Relaxed structures: HfO2

The outermost plane of O on both faces of a (100) film of HfO2 was replaced by S or Se. The film has 12 atoms in its cell. They relaxed, at the in-plane lattice that an earlier step gave it.

A (100) film of HfO2, about 7 Å thick, relaxed in PBEsol (GPAW) (doubtful):
12
Lattice="3.5705 0 0 0 5.1421 0 0 0 18.3283" pbc="T T F"
O 0 0.908 6.328
O 0 3.308 6.386
Hf 1.785 2.051 6.74
Hf 0 4.671 7.858
O 1.785 0.638 8.149
O 1.785 3.316 8.312
O 0 4.397 10.016
O 0 1.933 10.18
Hf 1.785 3.042 10.47
Hf 0 0.52 11.588
O 1.785 4.405 11.942
O 1.785 1.663 12.001

A (100) film of HfO2, about 7 Å thick, with S for the outermost O, relaxed in PBEsol (GPAW):
12
Lattice="3.5705 0 0 0 5.1421 0 0 0 18.6732" pbc="T T F"
S 0 0.795 5.675
S 0 3.551 5.849
Hf 1.785 2.105 6.861
Hf 0 4.732 8.11
O 1.785 0.68 8.324
O 1.785 3.382 8.486
O 0 4.331 10.188
O 0 1.891 10.349
Hf 1.785 2.981 10.563
Hf 0 0.466 11.812
S 1.785 4.162 12.824
S 1.785 1.776 12.998

A (100) film of HfO2, about 7 Å thick, with Se for the outermost O, relaxed in PBEsol (GPAW):
12
Lattice="3.5705 0 0 0 5.1421 0 0 0 18.6732" pbc="T T F"
Se 0 0.745 5.442
Se 0 3.41 5.541
Hf 1.785 2.008 6.941
Hf 0 4.6 8.051
O 1.785 0.496 8.241
O 1.785 3.282 8.521
O 0 4.431 10.152
O 0 2.075 10.432
Hf 1.785 3.113 10.622
Hf 0 0.564 11.732
Se 1.785 4.303 13.132
Se 1.785 1.826 13.231
